Monoclinic BiSbSe3 from first principles

BiSbSe3 was modelled from Bi2Se3 (R-3m) by replacing 50% of the Bi by Sb in an ordered pattern.

r2SCAN+D3(BJ): meta-GGA DFT (our DFT code), gave the structure
HSE06+D3(BJ): hybrid DFT (VASP), at the r2SCAN+D3(BJ) geometry
rVV10: plane-wave DFT (our DFT code), relaxed for itself

Computing times, on virtual CPUs of a shared AMD EPYC server
Method | k-points | One run
r2SCAN+D3(BJ) (our DFT code) | 6×4×3 | 69 s on 1 CPU
r2SCAN+D3(BJ) (VASP) | 6×4×3 | not given
rVV10 (our DFT code) | 6×4×3 | 48 s on 1 CPU
SCAN+rVV10 (VASP) | 6×4×3 | not given
r2SCAN+D3(BJ)-ATM+SOC (our DFT code) | 6×4×3 | 73 s on 4 CPUs
HSE06+D3(BJ) (VASP) | 3×2×2 | not given
M06-SX (VASP) | 3×2×2 | not given
One run is the wall time to compute the 10-atom cell from scratch, at fixed geometry with those k-points, plus any analysis of its bands, orbitals and charges, which differs between methods.

Spin-orbit coupling is left out of the properties listed below, though the crystal holds Bi and Sb.

The crystal is monoclinic (P2/m). Its primitive cell in JSON:
{"lattice_angstrom": [[-2.0408, -3.5348, 0.0], [-6.1326, 3.5407, 0.001], [2.0453, -1.1809, -9.7207]], "species": ["Se", "Se", "Se", "Se", "Se", "Se", "Sb", "Sb", "Bi", "Bi"], "fractional": [[0.0, 0.0, 0.0], [0.5, 0.5, 0.0], [0.0, 0.7943, 0.3524], [0.5, 0.275, 0.3573], [0.5, 0.725, 0.6427], [0.0, 0.2057, 0.6476], [0.5, 0.0991, 0.8046], [0.5, 0.9009, 0.1954], [0.0, 0.6024, 0.8035], [0.0, 0.3976, 0.1965]]}

Band gap (eV): r2SCAN+D3(BJ) gives 0.36, HSE06+D3(BJ) gives 0.55, rVV10 gives 0.00
Formation energy (eV/atom): r2SCAN+D3(BJ) gives −0.354, rVV10 gives −0.319
Volume per atom (Å³): r2SCAN+D3(BJ) gives 28.10, rVV10 gives 29.10
Bulk modulus (GPa): rVV10 gives 39

In r2SCAN+D3(BJ) the gap is direct in this ordered cell; the valence edge is mainly Se p; the conduction edge is mainly Bi p, Sb p and Se s.

At 0 K, r2SCAN+D3(BJ) finds no imaginary vibration at the zone centre.